Relaxed structures: Ba2CeSnO6

In Ba2CeSnO6, a fraction x of the Ba atoms was replaced by Sr. Every composition used one cell of 10 atoms with 2 of these sites, and the atoms and the lattice relaxed.

Ba2CeSnO6 (P4/mmm), unstable to distortion according to a learned potential, relaxed in PBEsol (GPAW):
{"group": "P4/mmm", "cell": {"a": 6.026, "c": 4.304}, "sites": [["Ba", "2e", 0, 0.5, 0.5], ["Ce", "1a", 0, 0, 0], ["O", "1b", 0, 0, 0.5], ["O", "1d", 0.5, 0.5, 0.5], ["O", "4j", 0.2595, 0.2595, 0], ["Sn", "1c", 0.5, 0.5, 0]]}

Sr2CeSnO6 (P4/mmm), unstable to distortion according to a learned potential, relaxed in PBEsol (GPAW):
{"group": "P4/mmm", "cell": {"a": 5.959, "c": 4.249}, "sites": [["Ce", "1a", 0, 0, 0], ["O", "1b", 0, 0, 0.5], ["O", "1d", 0.5, 0.5, 0.5], ["O", "4j", 0.2596, 0.2596, 0], ["Sn", "1c", 0.5, 0.5, 0], ["Sr", "2e", 0, 0.5, 0.5]]}
